Monoclinic Cr5MnO12 from first principles

The starting structure is that of MnNiV4O12 (C2), with Ni replaced by Cr, and V replaced by Cr.

Method
VASP relaxed the atoms and the lattice in PBE+U, with PBE PAW potentials (O, Cr_pv, Mn_pv), a 520 eV cutoff, Gaussian smearing of 0.05 eV, U = 3.7 eV on Cr d, U = 3.9 eV on Mn d and 4×4×4 k-points along the computed cell's own vectors. r2SCAN was run once at that geometry, with no U, from the same starting spins. Its potential for Cr has the 3p shell in the core. The spins are collinear and spin–orbit coupling is left out, so no moment has an orbital part. An atom's moment is the part within a sphere round it, so the atoms' moments needn't add up to the cell's. In a test, such moments on V to Ni lay typically 0.2 to 0.4 μB from measured ordered moments. In a test, a search of spin orders like the one below ended with antiparallel spins for three in four known antiferromagnets, and with parallel ones for seven in eight ferromagnets.

Computing times, on virtual CPUs of a shared Intel Xeon server
Method | k-points | Work | Runs | Total CPU time
PBE+U (VASP) | 4×4×4 | 1 cell of 18 atoms, relaxed | 6 | 2.5 h
r2SCAN (VASP) | 4×4×4 | 1 cell of 18 atoms, fixed geometry | 1 | 54 min
A total includes any relaxation, mostly from another method's geometry, and further runs for band edges, spin states, other properties or references, whose cells and meshes can differ.

The PBE+U formation energy is against the pure elements, each relaxed by the same method but with no U on Cr or Mn. It includes the fitted corrections of Wang et al. (2021) that the Materials Project uses: −0.687 eV for each O, −1.999 eV for each Cr and −1.668 eV for each Mn. In a test on known compounds, such values lay typically 0.05 eV per atom from measured enthalpies, and over 0.18 in one case of ten. It doesn't show whether the crystal is stable against other compounds.

Results
Property | Method and value
Net spin moment of the 18-atom cell | PBE+U gives 13.00 μB, r2SCAN gives 13.00 μB
Formation energy | PBE+U gives −1.865 eV/atom
Volume | PBE+U gives 13.50 Å³ per atom

In PBE+U the state given has parallel spins, and a gap at the computed k-points. Its spins started with sizes of 4 μB on Cr and 5 μB on Mn. The crystal was first relaxed from a start with parallel spins, and two other patterns of signs were then tried at that geometry. The first state is the one given. The nearest other had antiparallel spins that don't cancel, with a net moment of 11.00 μB for this cell, and lay 34 meV per atom of Cr or Mn above it. An order that wasn't tried may lie lower. The relaxation kept the symmetry of the atoms and their starting spins. Any distortions of under 0.02 Å were then averaged out.

Structure
The crystal is monoclinic (C2). Its 18-atom cell in extended XYZ format, in Å:
18
Lattice="5.0137 -4.6198 0.0388 5.0137 4.6198 0.0388 -2.0358 0 5.2299" pbc="T T T"
O 0.417 0.689 1.974
O 2.425 2.497 2.79
O -0.721 -0.692 4.571
O 3.077 0.076 1.51
O 5.567 2.497 2.518
O 2.028 0.043 4.154
O 4.914 0.076 3.797
O 3.528 -2.552 0.285
O 5.963 0.043 1.154
O 7.574 0.689 3.334
O 4.464 -2.552 5.023
O 8.712 -0.692 0.737
Cr 2.047 0.884 2.633
Cr 0.957 -0.967 5.23
Cr 5.944 0.884 2.674
Cr 7.034 -0.967 0.078
Cr 5.014 -3.857 0.039
Mn 3.996 3.901 2.654

Spin moments in μB, in the same order of atoms:
PBE+U: −0.08 −0.09 −0.13 −0.10 −0.09 −0.10 −0.10 −0.12 −0.10 −0.08 −0.12 −0.13 1.35 2.13 1.35 2.13 2.96 4.07
r2SCAN: −0.05 −0.05 −0.08 −0.07 −0.05 −0.07 −0.07 −0.07 −0.07 −0.05 −0.07 −0.08 1.30 1.98 1.30 1.98 2.89 3.95